Relaxed structures: IrCuAl2

Hydrostatic pressure was applied to IrCuAl2. The atoms and the lattice relaxed at each pressure.

IrCuAl2 (Cmme), relaxed in r2SCAN+SOC (our DFT code):
{"group": "Cmme", "cell": {"a": 5.072, "b": 8.05, "c": 5.205}, "sites": [["Al", "4b", 0.25, 0, 0.5], ["Al", "4g", 0, 0.25, 0.1721], ["Cu", "4a", 0.25, 0, 0], ["Ir", "4g", 0, 0.25, 0.6807]]}

IrCuAl2 (Cmme), relaxed in HSE12s+SOC (our DFT code):
{"group": "Cmme", "cell": {"a": 5.056, "b": 8.084, "c": 5.187}, "sites": [["Al", "4b", 0.25, 0, 0.5], ["Al", "4g", 0, 0.25, 0.1707], ["Cu", "4a", 0.25, 0, 0], ["Ir", "4g", 0, 0.25, 0.6788]]}

IrCuAl2 (Cmme), relaxed in optB88-vdW (SIESTA):
{"group": "Cmme", "cell": {"a": 5.137, "b": 8.162, "c": 5.272}, "sites": [["Al", "4b", 0.25, 0, 0.5], ["Al", "4g", 0, 0.25, 0.172], ["Cu", "4a", 0.25, 0, 0], ["Ir", "4g", 0, 0.25, 0.6814]]}

IrCuAl2 (Cmme), at 1.5 GPa, relaxed in r2SCAN (our DFT code):
{"group": "Cmme", "cell": {"a": 5.06, "b": 8.035, "c": 5.189}, "sites": [["Al", "4b", 0.25, 0, 0.5], ["Al", "4g", 0, 0.25, 0.1723], ["Cu", "4a", 0.25, 0, 0], ["Ir", "4g", 0, 0.25, 0.6806]]}

IrCuAl2 (Cmme), at 1.5 GPa, relaxed in PBEsol (GPAW):
{"group": "Cmme", "cell": {"a": 5.062, "b": 8.039, "c": 5.189}, "sites": [["Al", "4b", 0.25, 0, 0.5], ["Al", "4g", 0, 0.25, 0.1721], ["Cu", "4a", 0.25, 0, 0], ["Ir", "4g", 0, 0.25, 0.6808]]}

IrCuAl2 (Cmme), at 1.5 GPa, relaxed in r2SCAN+SOC (our DFT code):
{"group": "Cmme", "cell": {"a": 5.059, "b": 8.03, "c": 5.191}, "sites": [["Al", "4b", 0.25, 0, 0.5], ["Al", "4g", 0, 0.25, 0.1723], ["Cu", "4a", 0.25, 0, 0], ["Ir", "4g", 0, 0.25, 0.6808]]}

IrCuAl2 (Cmme), at 1.5 GPa, relaxed in HSE06 (our DFT code):
{"group": "Cmme", "cell": {"a": 5.051, "b": 8.068, "c": 5.185}, "sites": [["Al", "4b", 0.25, 0, 0.5], ["Al", "4g", 0, 0.25, 0.1706], ["Cu", "4a", 0.25, 0, 0], ["Ir", "4g", 0, 0.25, 0.6786]]}

IrCuAl2 (Cmme), at 1.5 GPa, relaxed in HSE12s+SOC (our DFT code):
{"group": "Cmme", "cell": {"a": 5.043, "b": 8.063, "c": 5.173}, "sites": [["Al", "4b", 0.25, 0, 0.5], ["Al", "4g", 0, 0.25, 0.1708], ["Cu", "4a", 0.25, 0, 0], ["Ir", "4g", 0, 0.25, 0.6789]]}

IrCuAl2 (Cmme), at 1.5 GPa, relaxed in optB88-vdW (SIESTA):
{"group": "Cmme", "cell": {"a": 5.123, "b": 8.139, "c": 5.257}, "sites": [["Al", "4b", 0.25, 0, 0.5], ["Al", "4g", 0, 0.25, 0.1721], ["Cu", "4a", 0.25, 0, 0], ["Ir", "4g", 0, 0.25, 0.6814]]}

IrCuAl2 (Cmme), at 3 GPa, relaxed in r2SCAN (our DFT code):
{"group": "Cmme", "cell": {"a": 5.048, "b": 8.015, "c": 5.176}, "sites": [["Al", "4b", 0.25, 0, 0.5], ["Al", "4g", 0, 0.25, 0.1724], ["Cu", "4a", 0.25, 0, 0], ["Ir", "4g", 0, 0.25, 0.6807]]}

IrCuAl2 (Cmme), at 3 GPa, relaxed in PBEsol (GPAW):
{"group": "Cmme", "cell": {"a": 5.05, "b": 8.019, "c": 5.175}, "sites": [["Al", "4b", 0.25, 0, 0.5], ["Al", "4g", 0, 0.25, 0.1723], ["Cu", "4a", 0.25, 0, 0], ["Ir", "4g", 0, 0.25, 0.6809]]}

IrCuAl2 (Cmme), at 3 GPa, relaxed in r2SCAN+SOC (our DFT code):
{"group": "Cmme", "cell": {"a": 5.047, "b": 8.01, "c": 5.177}, "sites": [["Al", "4b", 0.25, 0, 0.5], ["Al", "4g", 0, 0.25, 0.1725], ["Cu", "4a", 0.25, 0, 0], ["Ir", "4g", 0, 0.25, 0.6809]]}

IrCuAl2 (Cmme), at 3 GPa, relaxed in HSE06 (our DFT code):
{"group": "Cmme", "cell": {"a": 5.039, "b": 8.047, "c": 5.171}, "sites": [["Al", "4b", 0.25, 0, 0.5], ["Al", "4g", 0, 0.25, 0.1707], ["Cu", "4a", 0.25, 0, 0], ["Ir", "4g", 0, 0.25, 0.6787]]}

IrCuAl2 (Cmme), at 3 GPa, relaxed in HSE12s+SOC (our DFT code):
{"group": "Cmme", "cell": {"a": 5.031, "b": 8.042, "c": 5.16}, "sites": [["Al", "4b", 0.25, 0, 0.5], ["Al", "4g", 0, 0.25, 0.1709], ["Cu", "4a", 0.25, 0, 0], ["Ir", "4g", 0, 0.25, 0.6789]]}

IrCuAl2 (Cmme), at 3 GPa, relaxed in optB88-vdW (SIESTA):
{"group": "Cmme", "cell": {"a": 5.109, "b": 8.116, "c": 5.241}, "sites": [["Al", "4b", 0.25, 0, 0.5], ["Al", "4g", 0, 0.25, 0.1723], ["Cu", "4a", 0.25, 0, 0], ["Ir", "4g", 0, 0.25, 0.6814]]}

IrCuAl2 (Cmme), at 6 GPa, relaxed in r2SCAN (our DFT code):
{"group": "Cmme", "cell": {"a": 5.025, "b": 7.978, "c": 5.15}, "sites": [["Al", "4b", 0.25, 0, 0.5], ["Al", "4g", 0, 0.25, 0.1727], ["Cu", "4a", 0.25, 0, 0], ["Ir", "4g", 0, 0.25, 0.6808]]}

IrCuAl2 (Cmme), at 6 GPa, relaxed in PBEsol (GPAW):
{"group": "Cmme", "cell": {"a": 5.026, "b": 7.98, "c": 5.149}, "sites": [["Al", "4b", 0.25, 0, 0.5], ["Al", "4g", 0, 0.25, 0.1726], ["Cu", "4a", 0.25, 0, 0], ["Ir", "4g", 0, 0.25, 0.681]]}

IrCuAl2 (Cmme), at 6 GPa, relaxed in r2SCAN+SOC (our DFT code):
{"group": "Cmme", "cell": {"a": 5.024, "b": 7.973, "c": 5.151}, "sites": [["Al", "4b", 0.25, 0, 0.5], ["Al", "4g", 0, 0.25, 0.1727], ["Cu", "4a", 0.25, 0, 0], ["Ir", "4g", 0, 0.25, 0.681]]}

IrCuAl2 (Cmme), at 6 GPa, relaxed in HSE06 (our DFT code):
{"group": "Cmme", "cell": {"a": 5.015, "b": 8.008, "c": 5.146}, "sites": [["Al", "4b", 0.25, 0, 0.5], ["Al", "4g", 0, 0.25, 0.171], ["Cu", "4a", 0.25, 0, 0], ["Ir", "4g", 0, 0.25, 0.6789]]}

IrCuAl2 (Cmme), at 6 GPa, relaxed in HSE12s+SOC (our DFT code):
{"group": "Cmme", "cell": {"a": 5.007, "b": 8.002, "c": 5.135}, "sites": [["Al", "4b", 0.25, 0, 0.5], ["Al", "4g", 0, 0.25, 0.1711], ["Cu", "4a", 0.25, 0, 0], ["Ir", "4g", 0, 0.25, 0.6791]]}

IrCuAl2 (Cmme), at 6 GPa, relaxed in optB88-vdW (SIESTA):
{"group": "Cmme", "cell": {"a": 5.083, "b": 8.072, "c": 5.212}, "sites": [["Al", "4b", 0.25, 0, 0.5], ["Al", "4g", 0, 0.25, 0.1726], ["Cu", "4a", 0.25, 0, 0], ["Ir", "4g", 0, 0.25, 0.6816]]}
